Relaxed structures: C3H6NSb

Hydrostatic pressure was applied to C3H6NSb. The atoms and the lattice relaxed at each pressure.

C3H6NSb (C2/c), relaxed in r2SCAN+D3(BJ) (our DFT code) (doubtful):
{"group": "C2/c", "cell": {"a": 10.789, "b": 6.108, "c": 16.459, "beta": 108.86}, "sites": [["C", "8f", 0.0218, 0.1463, 0.6445], ["C", "8f", 0.156, 0.4758, 0.0847], ["C", "8f", 0.1705, 0.3651, 0.3222], ["H", "8f", 0.0075, 0.0257, 0.1556], ["H", "8f", 0.0651, 0.2303, 0.7053], ["H", "8f", 0.0717, 0.2201, 0.8911], ["H", "8f", 0.0852, 0.3671, 0.3436], ["H", "8f", 0.1634, 0.2312, 0.2774], ["H", "8f", 0.1774, 0.4801, 0.7913], ["N", "8f", 0.1549, 0.2863, 0.0882], ["Sb", "8f", 0.1524, 0.1643, 0.5697]]}

C3H6NSb (C2/c), relaxed in rVV10 (our DFT code):
{"group": "C2/c", "cell": {"a": 10.811, "b": 6.141, "c": 16.494, "beta": 108.93}, "sites": [["C", "8f", 0.0205, 0.1466, 0.6457], ["C", "8f", 0.1556, 0.4727, 0.0839], ["C", "8f", 0.1683, 0.3643, 0.3206], ["H", "8f", 0.0082, 0.0255, 0.1583], ["H", "8f", 0.064, 0.2344, 0.7059], ["H", "8f", 0.0741, 0.2175, 0.8907], ["H", "8f", 0.0828, 0.3615, 0.3423], ["H", "8f", 0.1631, 0.2316, 0.2753], ["H", "8f", 0.1735, 0.4789, 0.7903], ["N", "8f", 0.1538, 0.2826, 0.0868], ["Sb", "8f", 0.1522, 0.1628, 0.5693]]}

C3H6NSb (C2/c), relaxed in BEEF-vdW (VASP):
{"group": "C2/c", "cell": {"a": 11.397, "b": 6.283, "c": 17.595, "beta": 108.82}, "sites": [["C", "8f", 0.1037, 0.1067, 0.1784], ["C", "8f", 0.1343, 0.402, 0.856], ["C", "8f", 0.1787, 0.2756, 0.5879], ["H", "8f", 0.0028, 0.1005, 0.1586], ["H", "8f", 0.0801, 0.4707, 0.8908], ["H", "8f", 0.1119, 0.234, 0.8452], ["H", "8f", 0.1162, 0.4859, 0.7993], ["H", "8f", 0.1352, 0.2612, 0.2053], ["H", "8f", 0.1427, 0.0199, 0.7214], ["N", "8f", 0.1815, 0.4616, 0.5898], ["Sb", "8f", 0.1686, 0.0775, 0.0745]]}

C3H6NSb (C2/c), relaxed in HSE06+D3(BJ) (our DFT code):
{"group": "C2/c", "cell": {"a": 10.78, "b": 6.095, "c": 16.434, "beta": 108.71}, "sites": [["C", "8f", 0.0218, 0.1459, 0.6437], ["C", "8f", 0.1564, 0.4752, 0.0845], ["C", "8f", 0.1706, 0.3644, 0.323], ["H", "8f", 0.0081, 0.0268, 0.1547], ["H", "8f", 0.0637, 0.2299, 0.7047], ["H", "8f", 0.0718, 0.2183, 0.8923], ["H", "8f", 0.0857, 0.3645, 0.3451], ["H", "8f", 0.1633, 0.2317, 0.2776], ["H", "8f", 0.1765, 0.4795, 0.7925], ["N", "8f", 0.1557, 0.2862, 0.0882], ["Sb", "8f", 0.1529, 0.1654, 0.5699]]}

C3H6NSb (C2/c), at 1 GPa, relaxed in r2SCAN+D3(BJ) (our DFT code):
{"group": "C2/c", "cell": {"a": 10.6, "b": 6.034, "c": 15.696, "beta": 109.57}, "sites": [["C", "8f", 0.0923, 0.1121, 0.1807], ["C", "8f", 0.1281, 0.3926, 0.8512], ["C", "8f", 0.1759, 0.2777, 0.5844], ["H", "8f", 0.0157, 0.133, 0.3425], ["H", "8f", 0.0684, 0.4858, 0.8831], ["H", "8f", 0.0997, 0.2192, 0.8475], ["H", "8f", 0.1138, 0.456, 0.7838], ["H", "8f", 0.1205, 0.0351, 0.7226], ["H", "8f", 0.1403, 0.256, 0.2196], ["N", "8f", 0.1781, 0.4694, 0.5888], ["Sb", "8f", 0.164, 0.0875, 0.0681]]}

C3H6NSb (C2/c), at 1 GPa, relaxed in rVV10 (our DFT code):
{"group": "C2/c", "cell": {"a": 10.584, "b": 6.078, "c": 15.915, "beta": 109.38}, "sites": [["C", "8f", 0.0948, 0.114, 0.1821], ["C", "8f", 0.1231, 0.3941, 0.852], ["C", "8f", 0.1772, 0.2789, 0.5836], ["H", "8f", 0.0144, 0.129, 0.3404], ["H", "8f", 0.0635, 0.4795, 0.8864], ["H", "8f", 0.0951, 0.2204, 0.8439], ["H", "8f", 0.1087, 0.4689, 0.787], ["H", "8f", 0.127, 0.0306, 0.7248], ["H", "8f", 0.1407, 0.2618, 0.2188], ["N", "8f", 0.1807, 0.4708, 0.5874], ["Sb", "8f", 0.1653, 0.0899, 0.068]]}

C3H6NSb (C2/c), at 1 GPa, relaxed in BEEF-vdW (VASP):
{"group": "C2/c", "cell": {"a": 11.059, "b": 6.175, "c": 16.618, "beta": 109.41}, "sites": [["C", "8f", 0.0988, 0.1076, 0.1796], ["C", "8f", 0.1315, 0.3984, 0.8544], ["C", "8f", 0.1762, 0.2786, 0.5849], ["H", "8f", 0.0048, 0.1266, 0.3423], ["H", "8f", 0.0755, 0.4807, 0.888], ["H", "8f", 0.1064, 0.2276, 0.8477], ["H", "8f", 0.1152, 0.4708, 0.7921], ["H", "8f", 0.1268, 0.0357, 0.7194], ["H", "8f", 0.1443, 0.2501, 0.2152], ["N", "8f", 0.1777, 0.4677, 0.5877], ["Sb", "8f", 0.1655, 0.0819, 0.0702]]}

C3H6NSb (C2/c), at 1 GPa, relaxed in HSE06+D3(BJ) (our DFT code):
{"group": "C2/c", "cell": {"a": 10.561, "b": 6.025, "c": 15.704, "beta": 109.54}, "sites": [["C", "8f", 0.0913, 0.113, 0.1796], ["C", "8f", 0.1281, 0.3923, 0.852], ["C", "8f", 0.1758, 0.2766, 0.5842], ["H", "8f", 0.0173, 0.1315, 0.3444], ["H", "8f", 0.0685, 0.4838, 0.8846], ["H", "8f", 0.1001, 0.2185, 0.8478], ["H", "8f", 0.1127, 0.4574, 0.7849], ["H", "8f", 0.1203, 0.0328, 0.7223], ["H", "8f", 0.1377, 0.2589, 0.2179], ["N", "8f", 0.1787, 0.4676, 0.5886], ["Sb", "8f", 0.1642, 0.0876, 0.0683]]}

C3H6NSb (C2/c), at 2 GPa, relaxed in r2SCAN+D3(BJ) (our DFT code):
{"group": "C2/c", "cell": {"a": 10.468, "b": 5.981, "c": 15.291, "beta": 109.85}, "sites": [["C", "8f", 0.0899, 0.1115, 0.1816], ["C", "8f", 0.1274, 0.3921, 0.8492], ["C", "8f", 0.1746, 0.2795, 0.5835], ["H", "8f", 0.0194, 0.1358, 0.3425], ["H", "8f", 0.0668, 0.4911, 0.88], ["H", "8f", 0.097, 0.2183, 0.8469], ["H", "8f", 0.1147, 0.4506, 0.7796], ["H", "8f", 0.1166, 0.0395, 0.7232], ["H", "8f", 0.1402, 0.2533, 0.2233], ["N", "8f", 0.1762, 0.4728, 0.5887], ["Sb", "8f", 0.1625, 0.0895, 0.0666]]}

C3H6NSb (C2/c), at 2 GPa, relaxed in rVV10 (our DFT code):
{"group": "C2/c", "cell": {"a": 10.442, "b": 6.031, "c": 15.528, "beta": 109.58}, "sites": [["C", "8f", 0.0928, 0.1129, 0.1832], ["C", "8f", 0.1224, 0.3939, 0.8504], ["C", "8f", 0.1757, 0.2803, 0.5829], ["H", "8f", 0.0177, 0.1323, 0.3398], ["H", "8f", 0.0618, 0.4855, 0.8839], ["H", "8f", 0.0925, 0.2195, 0.8439], ["H", "8f", 0.1098, 0.4636, 0.7832], ["H", "8f", 0.1234, 0.0358, 0.7254], ["H", "8f", 0.1419, 0.2581, 0.2227], ["N", "8f", 0.1784, 0.4736, 0.5877], ["Sb", "8f", 0.1637, 0.0916, 0.0666]]}

C3H6NSb (C2/c), at 2 GPa, relaxed in BEEF-vdW (VASP):
{"group": "C2/c", "cell": {"a": 10.839, "b": 6.112, "c": 16.05, "beta": 109.68}, "sites": [["C", "8f", 0.0953, 0.1105, 0.1805], ["C", "8f", 0.1299, 0.3945, 0.8524], ["C", "8f", 0.1746, 0.2776, 0.5836], ["H", "8f", 0.0105, 0.1313, 0.3423], ["H", "8f", 0.0726, 0.4866, 0.8843], ["H", "8f", 0.1023, 0.2233, 0.8484], ["H", "8f", 0.1159, 0.4583, 0.7867], ["H", "8f", 0.1232, 0.0356, 0.721], ["H", "8f", 0.1427, 0.2526, 0.2184], ["N", "8f", 0.1758, 0.4686, 0.587], ["Sb", "8f", 0.1637, 0.087, 0.0679]]}

C3H6NSb (C2/c), at 2 GPa, relaxed in HSE06+D3(BJ) (our DFT code):
{"group": "C2/c", "cell": {"a": 10.424, "b": 5.972, "c": 15.266, "beta": 109.81}, "sites": [["C", "8f", 0.0887, 0.1124, 0.1806], ["C", "8f", 0.1274, 0.3917, 0.8498], ["C", "8f", 0.1745, 0.2781, 0.5833], ["H", "8f", 0.0211, 0.1339, 0.3441], ["H", "8f", 0.0668, 0.4898, 0.8811], ["H", "8f", 0.0973, 0.2176, 0.8473], ["H", "8f", 0.114, 0.4513, 0.7801], ["H", "8f", 0.1166, 0.0373, 0.7231], ["H", "8f", 0.1375, 0.2562, 0.2218], ["N", "8f", 0.1773, 0.4708, 0.5885], ["Sb", "8f", 0.1627, 0.0898, 0.0667]]}

C3H6NSb (C2/c), at 3 GPa, relaxed in r2SCAN+D3(BJ) (our DFT code):
{"group": "C2/c", "cell": {"a": 10.337, "b": 5.938, "c": 15.036, "beta": 110.02}, "sites": [["C", "8f", 0.0884, 0.1105, 0.1819], ["C", "8f", 0.1262, 0.3933, 0.8476], ["C", "8f", 0.1737, 0.2809, 0.5825], ["H", "8f", 0.0224, 0.1342, 0.3425], ["H", "8f", 0.0647, 0.495, 0.8781], ["H", "8f", 0.0938, 0.2191, 0.8451], ["H", "8f", 0.1152, 0.4514, 0.7771], ["H", "8f", 0.1161, 0.042, 0.7237], ["H", "8f", 0.1393, 0.2528, 0.2248], ["N", "8f", 0.1754, 0.4754, 0.5886], ["Sb", "8f", 0.1618, 0.0913, 0.0654]]}

C3H6NSb (C2/c), at 3 GPa, relaxed in rVV10 (our DFT code):
{"group": "C2/c", "cell": {"a": 10.428, "b": 5.995, "c": 15.1, "beta": 109.97}, "sites": [["C", "8f", 0.0894, 0.1101, 0.1834], ["C", "8f", 0.1244, 0.3944, 0.8476], ["C", "8f", 0.1736, 0.2831, 0.582], ["H", "8f", 0.021, 0.1355, 0.3414], ["H", "8f", 0.0634, 0.4944, 0.879], ["H", "8f", 0.0928, 0.2201, 0.8442], ["H", "8f", 0.1137, 0.4549, 0.7772], ["H", "8f", 0.1162, 0.0431, 0.7247], ["H", "8f", 0.1411, 0.2512, 0.2266], ["N", "8f", 0.175, 0.4773, 0.5877], ["Sb", "8f", 0.162, 0.0911, 0.0649]]}

C3H6NSb (C2/c), at 3 GPa, relaxed in BEEF-vdW (VASP):
{"group": "C2/c", "cell": {"a": 10.68, "b": 6.06, "c": 15.659, "beta": 109.93}, "sites": [["C", "8f", 0.0935, 0.1105, 0.1811], ["C", "8f", 0.1284, 0.3939, 0.8508], ["C", "8f", 0.1741, 0.2791, 0.5825], ["H", "8f", 0.0137, 0.1343, 0.3423], ["H", "8f", 0.0698, 0.489, 0.8823], ["H", "8f", 0.0994, 0.2218, 0.8472], ["H", "8f", 0.1157, 0.4559, 0.7834], ["H", "8f", 0.1205, 0.0387, 0.7215], ["H", "8f", 0.1433, 0.2511, 0.2214], ["N", "8f", 0.1751, 0.4715, 0.5864], ["Sb", "8f", 0.1627, 0.089, 0.0662]]}

C3H6NSb (C2/c), at 3 GPa, relaxed in HSE06+D3(BJ) (our DFT code):
{"group": "C2/c", "cell": {"a": 10.299, "b": 5.925, "c": 14.982, "beta": 109.98}, "sites": [["C", "8f", 0.0869, 0.1107, 0.1811], ["C", "8f", 0.1264, 0.3932, 0.8483], ["C", "8f", 0.1734, 0.2803, 0.5825], ["H", "8f", 0.0244, 0.1323, 0.3442], ["H", "8f", 0.0652, 0.4952, 0.8791], ["H", "8f", 0.0943, 0.2187, 0.8463], ["H", "8f", 0.1145, 0.4505, 0.7773], ["H", "8f", 0.1152, 0.0411, 0.7237], ["H", "8f", 0.1364, 0.2545, 0.2239], ["N", "8f", 0.1759, 0.4744, 0.5887], ["Sb", "8f", 0.1617, 0.091, 0.0655]]}

C3H6NSb (C2/c), at 4 GPa, relaxed in r2SCAN+D3(BJ) (our DFT code):
{"group": "C2/c", "cell": {"a": 10.243, "b": 5.898, "c": 14.823, "beta": 110.19}, "sites": [["C", "8f", 0.0875, 0.1091, 0.1824], ["C", "8f", 0.1254, 0.3944, 0.8468], ["C", "8f", 0.1729, 0.2826, 0.5817], ["H", "8f", 0.0242, 0.1347, 0.3423], ["H", "8f", 0.0635, 0.4982, 0.8772], ["H", "8f", 0.0918, 0.2197, 0.8441], ["H", "8f", 0.1147, 0.0462, 0.7237], ["H", "8f", 0.1154, 0.452, 0.7753], ["H", "8f", 0.1401, 0.2499, 0.2272], ["N", "8f", 0.1744, 0.4782, 0.5887], ["Sb", "8f", 0.1609, 0.0926, 0.0643]]}

C3H6NSb (C2/c), at 4 GPa, relaxed in rVV10 (our DFT code):
{"group": "C2/c", "cell": {"a": 10.346, "b": 5.961, "c": 14.867, "beta": 110.17}, "sites": [["C", "8f", 0.0883, 0.1092, 0.1837], ["C", "8f", 0.124, 0.3952, 0.8465], ["C", "8f", 0.1726, 0.2841, 0.5812], ["H", "8f", 0.0228, 0.1362, 0.3415], ["H", "8f", 0.0627, 0.498, 0.8775], ["H", "8f", 0.091, 0.2208, 0.8435], ["H", "8f", 0.1145, 0.4541, 0.7751], ["H", "8f", 0.1147, 0.046, 0.7248], ["H", "8f", 0.1413, 0.2492, 0.2286], ["N", "8f", 0.174, 0.4792, 0.5879], ["Sb", "8f", 0.1611, 0.0922, 0.0637]]}

C3H6NSb (C2/c), at 4 GPa, relaxed in BEEF-vdW (VASP):
{"group": "C2/c", "cell": {"a": 10.553, "b": 6.017, "c": 15.342, "beta": 110.12}, "sites": [["C", "8f", 0.0919, 0.1106, 0.1817], ["C", "8f", 0.1274, 0.3934, 0.8495], ["C", "8f", 0.1733, 0.28, 0.5816], ["H", "8f", 0.0165, 0.136, 0.3422], ["H", "8f", 0.0681, 0.4921, 0.8805], ["H", "8f", 0.097, 0.2209, 0.8465], ["H", "8f", 0.116, 0.453, 0.7806], ["H", "8f", 0.1185, 0.0408, 0.7221], ["H", "8f", 0.1431, 0.2503, 0.2237], ["N", "8f", 0.1741, 0.4737, 0.5862], ["Sb", "8f", 0.1617, 0.091, 0.0648]]}

C3H6NSb (C2/c), at 4 GPa, relaxed in HSE06+D3(BJ) (our DFT code):
{"group": "C2/c", "cell": {"a": 10.2, "b": 5.882, "c": 14.757, "beta": 110.13}, "sites": [["C", "8f", 0.0861, 0.109, 0.1817], ["C", "8f", 0.1255, 0.3943, 0.8473], ["C", "8f", 0.1728, 0.2821, 0.5817], ["H", "8f", 0.0262, 0.1325, 0.3439], ["H", "8f", 0.0637, 0.4988, 0.8779], ["H", "8f", 0.0919, 0.2194, 0.8452], ["H", "8f", 0.1139, 0.0457, 0.7237], ["H", "8f", 0.1148, 0.451, 0.7753], ["H", "8f", 0.1372, 0.2514, 0.2264], ["N", "8f", 0.1751, 0.4773, 0.5889], ["Sb", "8f", 0.161, 0.0925, 0.0644]]}
